Computed properties of Ta3TiMo5 (Cm)

This crystal was derived from Nb4Mo5 (Fmmm) by replacing Nb by Ti, then replacing 75% of the Ti by Ta in an ordered pattern.

We optimised the atoms and lattice with plane-wave r2SCAN in VASP, keeping the symmetry. For comparison we relaxed it with PBEsol (GPAW) and the machine-learned potential PET-OMat-S.

Computing times, on virtual CPUs of a shared Intel Xeon server
Method | k-points | One run
r2SCAN (VASP) | 8×8×8 | not given
r2SCAN (GPAW) | 8×8×8 | 26 min on 8 CPUs
PBEsol (GPAW) | 8×8×8 | 6.7 min on 8 CPUs
SCAN+rVV10 (VASP) | 8×8×8 | not given
PET-OMat-S | n/a | under 1 s on 1 CPU
One run is the wall time to compute the 9-atom cell from scratch, at fixed geometry with those k-points, plus any analysis of its bands, orbitals and charges, which differs between methods.

The density of states is a broadened average over interpolated bands, and can be 20% or more from the value at the Fermi level itself.

The crystal is monoclinic (Cm). Its primitive cell in POSCAR format:
Ta3TiMo5
1.0
4.5537 0 0
-2.2768 -4.8043 0.0078
-2.2768 0.0109 -6.7536
Ti Ta Mo
1 3 5
Direct
0.6755 0.6804 0.6706
0.3272 0.3235 0.331
0.9942 0.3193 0.6691
0.0044 0.6767 0.3321
0.9995 0.9995 0.9996
0.6644 0.3296 0.9992
0.3338 0.6691 0.9985
0.663 0.0004 0.3257
0.3379 0.0016 0.6743

Property | Method and value
Formation energy (eV/atom) | r2SCAN gives −0.125, PBEsol gives −0.126, PET-OMat-S gives −0.121
Volume per atom (Å³) | r2SCAN gives 16.42, PBEsol gives 16.03, PET-OMat-S gives 16.56
Bulk modulus (GPa) | PET-OMat-S gives 212
Density of states within 0.4 eV of E_F (states/eV per atom) | r2SCAN gives 0.78, PBEsol gives 0.79

It has no band gap in r2SCAN, and the states at the Fermi level are mainly Mo d and Ta d.

At 0 K, PET-OMat-S finds no imaginary vibration in a supercell of 72 atoms.